Relaxed structures: ZrTiO4

In ZrTiO4, every O atom was replaced by S or Se. Each began in the structure of ZrTiO4, and the atoms and the lattice relaxed within its symmetry.

ZrTiS4 (Cmmm), unstable to distortion according to a learned potential, relaxed in PBEsol (VASP):
{"group": "Cmmm", "cell": {"a": 8.407, "b": 8.467, "c": 3.509}, "sites": [["S", "4h", 0.1908, 0.5, 0.5], ["S", "4i", 0, 0.2084, 0], ["Ti", "2b", 0, 0.5, 0], ["Zr", "2d", 0, 0, 0.5]]}

ZrTiSe4 (Cmmm), unstable to distortion according to a learned potential, relaxed in PBEsol (VASP):
{"group": "Cmmm", "cell": {"a": 8.871, "b": 8.947, "c": 3.612}, "sites": [["Se", "4h", 0.1934, 0.5, 0.5], ["Se", "4i", 0, 0.2099, 0], ["Ti", "2b", 0, 0.5, 0], ["Zr", "2d", 0, 0, 0.5]]}
